Crystal record: NbNiSi (P63mc)

NbNiSi was modelled from TiNiSi (P63mc) by replacing Ti by Nb.

PBEsol: plane-wave DFT, gave the structure
HSE06: hybrid DFT, relaxed for itself

Computing times, on virtual CPUs of a shared AMD EPYC server
Method | k-points | One run
PBEsol | 11×11×6 | 28 s on 1 CPU
r2SCAN | 11×11×6 | 31 s on 1 CPU
HSE06 | 9×9×5 | 45 s on 4 CPUs
One run is the wall time to compute the 6-atom cell from scratch, at fixed geometry with those k-points, plus any analysis of its bands, orbitals and charges, which differs between methods.

The properties listed below are for a state with no moment on Ni. The plasma energy is the unscreened one, from the bands' slopes on the Fermi surface, which was sampled on a fine grid of its own, and not on the k-mesh. It is not the plasmon's energy, which is shifted by transitions between bands. Among metals that have been measured, Drude fits to optical data mostly come within 10% of such values for simple and noble metals. They are up to about 40% lower for transition metals and their compounds, and lower still for strongly correlated ones. The mean over directions is a root mean square, and can be far from the value in any one direction: here the values in the basal plane and along c differ by a factor of up to 2.0. The resistivity is only the part that phonons cause in a perfect, ordered crystal, by the Boltzmann equation with harmonic phonons and no thermal expansion. In tests, half of 74 compounds measured 1.1 to 2 times r2SCAN's value, or 1.2 to 2.1 times PBEsol's, in part from their defects. A quarter measured more, carbides often several times as much, and a few about a third less than was computed. With a mean free path under about 3 nm a real metal's resistivity begins to saturate. That is left out, and may be why PBEsol puts titanium's and vanadium's about 25% high. Vanadium's is 60% high in r2SCAN, which makes its coupling too strong. The mean over directions is the inverse of the mean conductivity, and is near a polycrystal's value. HSE06 tends to make a metal's bands too wide and its moments too large, so a GGA is often nearer to measurement.

The crystal is hexagonal, P63mc (No. 186), with a = 3.990 Å, c = 5.883 Å. Its sites are Si 2b (2/3, 1/3, 0.258); Nb 2a (0, 0, 0.496); Ni 2b (1/3, 2/3, 0.189).

Method | Formation energy (eV/atom) | Volume per atom (Å³) | Resistivity from phonons at 300 K (mean over directions), in μΩ cm | Drude plasma energy (mean over directions), in eV
PBEsol | −0.631 | 13.52 | 82.9 | 2.43
HSE06 | −0.635 | 13.63 | n/a | n/a

It has no band gap in PBEsol, and the states at the Fermi level are mainly Nb d and Ni d. It has none in HSE06 either.

At 0 K, PBEsol finds no imaginary vibration in a supercell of 192 atoms.